Monoclinic Hf2WTiC4 from first principles

The starting structure is that of HfWC2 (R-3m), with half of the W replaced by Ti in one ordered arrangement.

Method
The geometry is from PBE (420 eV cutoff) under symmetry constraints. Values from the machine-learned potential MACE-MPA-0 follow a separate relaxation.

Computing times, on virtual CPUs of a shared Intel Xeon (Granite Rapids) server
Method | k-points | One run
PBE | 13×13×8 | 78 s on 4 CPUs
r2SCAN | 13×13×8 | 2.7 min on 2 CPUs
MACE-MPA-0 | n/a | under 1 s on 1 CPU
One run is the wall time to compute the 8-atom cell from scratch, at fixed geometry with those k-points, plus any analysis of its bands, orbitals and charges, which differs between methods.

The density of states is a broadened average over interpolated bands, and can be 20% or more from the value at the Fermi level itself. The formation energy's elemental references include diamond-cubic C.

Structure
data_Hf2WTiC4
_symmetry_space_group_name_H-M 'C2/m'
_symmetry_Int_Tables_number 12
_cell_length_a 10.555
_cell_length_b 3.176
_cell_length_c 5.499
_cell_angle_alpha 90
_cell_angle_beta 100.16
_cell_angle_gamma 90
loop_
_atom_site_label
_atom_site_fract_x
_atom_site_fract_y
_atom_site_fract_z
C1 0.1178 0 0.8703
C2 0.618 0 0.3741
Ti1 0 0.5 0
Hf1 0.2471 0 0.2482
W1 0 0 0.5

Stability
At 0 K, PBE finds no imaginary vibration at the zone centre.

Properties
Property | PBE | MACE-MPA-0
Formation energy (eV/atom) | −0.732 | −0.762
Volume per atom (Å³) | 11.34 | 11.29
Bulk modulus (GPa) | n/a | 311
Density of states at E_F (states/eV per atom) | 0.31 | n/a
Highest phonon at Γ (cm⁻¹) | 707 | 703

It has no band gap in PBE, and the states at the Fermi level are mainly C p, W d and Ti d.